Relaxed structures: LaGeI

One point defect at a time was put into LaGeI: Ge vacancy; Ge interstitial; O interstitial. The perfect cell has 24 atoms. Its lattice was held, and the atoms relaxed.

A neutral Ge vacancy in LaGeI (P-3m1), 24-atom cell, relaxed in r2SCAN+D3(BJ):
{"group": "P3m1", "cell": {"a": 8.776, "c": 11.688}, "sites": [["Ge", "1c", "2/3", "1/3", 0.9934], ["Ge", "3d", 0.0096, 0.5048, 0.0078], ["Ge", "3d", 0.1559, 0.3118, 0.9928], ["I", "1a", 0, 0, 0.6535], ["I", "1c", "2/3", "1/3", 0.3559], ["I", "3d", 0.0021, 0.5011, 0.6435], ["I", "3d", 0.1647, 0.3293, 0.3525], ["La", "1b", "1/3", "2/3", 0.1754], ["La", "1b", "1/3", "2/3", 0.8281], ["La", "3d", 0.3411, 0.1706, 0.1728], ["La", "3d", 0.3429, 0.1715, 0.8246]]}

A neutral Ge vacancy in LaGeI (P-3m1), 24-atom cell, relaxed in rVV10:
{"group": "P3m1", "cell": {"a": 8.953, "c": 11.523}, "sites": [["Ge", "1c", "2/3", "1/3", 0.9914], ["Ge", "3d", 0.0166, 0.5083, 0.0091], ["Ge", "3d", 0.1437, 0.2874, 0.9922], ["I", "1a", 0, 0, 0.6456], ["I", "1c", "2/3", "1/3", 0.3628], ["I", "3d", 0.0067, 0.5033, 0.638], ["I", "3d", 0.1642, 0.3283, 0.3585], ["La", "1b", "1/3", "2/3", 0.1807], ["La", "1b", "1/3", "2/3", 0.8277], ["La", "3d", 0.3423, 0.1712, 0.1768], ["La", "3d", 0.3433, 0.1717, 0.8188]]}

A neutral Ge interstitial in LaGeI (P-3m1), 24-atom cell, relaxed in r2SCAN+D3(BJ):
25
Lattice="8.7758 0 0 -4.3879 7.6 0 0 0 11.6876" pbc="T T T"
Ge -0.091 2.424 0.053
Ge 4.375 2.506 0.193
Ge 2.044 6.407 0.255
Ge -1.337 6.746 1.029
La -2.136 3.963 1.909
La -4.197 7.526 1.907
La 2.149 3.805 2.048
La 4.908 0.447 2.583
I 4.419 5.058 4.08
I 2.275 1.353 4.203
I 7.238 1.599 4.246
I 0.118 5.184 4.184
I -0.009 2.513 7.447
I -2.334 6.252 7.39
I 4.213 2.348 7.519
I 1.981 6.26 7.545
La 8.555 0.002 9.508
La 6.466 3.577 9.475
La 2.066 3.699 9.607
La -0.21 7.465 9.729
Ge -2.709 5.991 11.002
Ge -0.006 4.895 11.517
Ge 4.023 4.951 11.494
Ge 6.5 1.247 11.563
Ge 2.158 1.317 11.595

A neutral Ge interstitial in LaGeI (P-3m1), 24-atom cell, relaxed in rVV10:
25
Lattice="8.9531 0 0 -4.4766 7.7536 0 0 0 11.5233" pbc="T T T"
Ge 0.014 2.379 0.071
Ge 4.462 2.77 0.087
Ge 1.87 6.689 0.438
Ge -1.284 6.718 1.145
La -2.126 3.927 1.947
La -4.288 7.632 1.936
La 2.158 3.938 2.04
La 4.799 0.759 2.531
I 4.532 5.083 4.073
I 2.157 1.438 4.22
I 0.105 5.301 4.192
I 7.303 1.442 4.255
I -2.336 6.396 7.214
I 4.339 2.344 7.297
I 0.038 2.571 7.275
I 2.108 6.386 7.412
La 6.62 3.633 9.23
La 8.841 0.008 9.349
La 2.181 3.716 9.408
La -0.174 7.595 9.559
Ge -2.72 5.992 10.894
Ge -0.034 4.881 11.249
Ge 6.626 1.333 11.329
Ge 3.922 5.303 11.293
Ge 2.367 1.272 11.496

A neutral O interstitial in LaGeI (P-3m1), 24-atom cell, relaxed in r2SCAN+D3(BJ):
{"group": "P3m1", "cell": {"a": 8.776, "c": 11.688}, "sites": [["Ge", "1a", 0, 0, 0.9681], ["Ge", "1c", "2/3", "1/3", 0.9867], ["Ge", "3d", 0.1676, 0.3351, 0.9989], ["Ge", "3d", 0.5046, 0.0092, 0.0224], ["I", "1a", 0, 0, 0.6398], ["I", "1c", "2/3", "1/3", 0.3486], ["I", "3d", 0.0037, 0.5018, 0.6517], ["I", "3d", 0.1793, 0.3586, 0.374], ["La", "1b", "1/3", "2/3", 0.1841], ["La", "1b", "1/3", "2/3", 0.8349], ["La", "3d", 0.2968, 0.1484, 0.1907], ["La", "3d", 0.3339, 0.167, 0.8256], ["O", "1a", 0, 0, 0.2081]]}

A neutral O interstitial in LaGeI (P-3m1), 24-atom cell, relaxed in rVV10:
{"group": "P3m1", "cell": {"a": 8.953, "c": 11.523}, "sites": [["Ge", "1a", 0, 0, 0.9653], ["Ge", "1c", "2/3", "1/3", 0.9831], ["Ge", "3d", 0.168, 0.3359, 0.9971], ["Ge", "3d", 0.5051, 0.0102, 0.0255], ["I", "1a", 0, 0, 0.633], ["I", "1c", "2/3", "1/3", 0.3526], ["I", "3d", 0.0027, 0.5013, 0.6467], ["I", "3d", 0.1801, 0.3602, 0.3792], ["La", "1b", "1/3", "2/3", 0.1871], ["La", "1b", "1/3", "2/3", 0.8312], ["La", "3d", 0.2945, 0.1473, 0.1944], ["La", "3d", 0.334, 0.167, 0.822], ["O", "1a", 0, 0, 0.2129]]}
